Relaxed structures: HgIn2Se4

Biaxial strain was applied to HgIn2Se4 in the (001) plane. Positive strain is tensile. The atoms and the rest of the lattice relaxed, so that the only stress is the imposed one.

HgIn2Se4 (I-4), relaxed in PBE (VASP):
{"group": "I-4", "cell": {"a": 6.018, "c": 11.807}, "sites": [["Hg", "2a", 0, 0, 0], ["In", "2b", 0, 0, 0.5], ["In", "2d", 0, 0.5, 0.75], ["Se", "8g", 0.2257, 0.2627, 0.3626]]}

HgIn2Se4 (I-4), -1.5% biaxial strain in the (001) plane, relaxed in PBE (VASP):
{"group": "I-4", "cell": {"a": 5.928, "c": 11.989}, "sites": [["Hg", "2a", 0, 0, 0], ["In", "2b", 0, 0, 0.5], ["In", "2d", 0, 0.5, 0.75], ["Se", "8g", 0.2231, 0.2657, 0.3625]]}

HgIn2Se4 (I-4), -0.75% biaxial strain in the (001) plane, relaxed in PBE (VASP):
{"group": "I-4", "cell": {"a": 5.973, "c": 11.898}, "sites": [["Hg", "2a", 0, 0, 0], ["In", "2b", 0, 0, 0.5], ["In", "2d", 0, 0.5, 0.75], ["Se", "8g", 0.2244, 0.2642, 0.3625]]}

HgIn2Se4 (I-4), +0.75% biaxial strain in the (001) plane, relaxed in PBE (VASP):
{"group": "I-4", "cell": {"a": 6.063, "c": 11.715}, "sites": [["Hg", "2a", 0, 0, 0], ["In", "2b", 0, 0, 0.5], ["In", "2d", 0, 0.5, 0.75], ["Se", "8g", 0.227, 0.2611, 0.3627]]}

HgIn2Se4 (I-4), +1.5% biaxial strain in the (001) plane, relaxed in PBE (VASP):
{"group": "I-4", "cell": {"a": 6.109, "c": 11.62}, "sites": [["Hg", "2a", 0, 0, 0], ["In", "2b", 0, 0, 0.5], ["In", "2d", 0, 0.5, 0.75], ["Se", "8g", 0.2283, 0.2597, 0.3628]]}

HgIn2Se4 (I-4), +1.5% biaxial strain in the (001) plane, relaxed in r2SCAN (VASP):
{"group": "I-4", "cell": {"a": 6.034, "c": 11.464}, "sites": [["Hg", "2a", 0, 0, 0], ["In", "2b", 0, 0, 0.5], ["In", "2d", 0, 0.5, 0.75], ["Se", "8g", 0.2276, 0.26, 0.3626]]}

HgIn2Se4 (I-4), +1.5% biaxial strain in the (001) plane, other dimensions held, relaxed in PBE (VASP):
{"group": "I-4", "cell": {"a": 6.109, "c": 11.807}, "sites": [["Hg", "2a", 0, 0, 0], ["In", "2b", 0, 0, 0.5], ["In", "2d", 0, 0.5, 0.75], ["Se", "8g", 0.2299, 0.258, 0.3641]]}
